Relaxed structures: SiSn

The crystal structure of SiSn was changed from R3m to zinc blende or wurtzite. The composition was held, and the atoms and the lattice relaxed within each structure's symmetry.

SiSn (R3m), relaxed in PBE (Quantum ESPRESSO):
{"group": "R3m", "cell": {"a": 4.257, "c": 74.371}, "sites": [["Si", "3a", 0, 0, 0.0751], ["Si", "3a", 0, 0, 0.1069], ["Si", "3a", 0, 0, 0.2114], ["Si", "3a", 0, 0, 0.5363], ["Si", "3a", 0, 0, 0.6792], ["Si", "3a", 0, 0, 0.7823], ["Si", "3a", 0, 0, 0.9652], ["Sn", "3a", 0, 0, 0.2466], ["Sn", "3a", 0, 0, 0.3579], ["Sn", "3a", 0, 0, 0.3965], ["Sn", "3a", 0, 0, 0.5011], ["Sn", "3a", 0, 0, 0.6439], ["Sn", "3a", 0, 0, 0.8175], ["Sn", "3a", 0, 0, 0.9302]]}
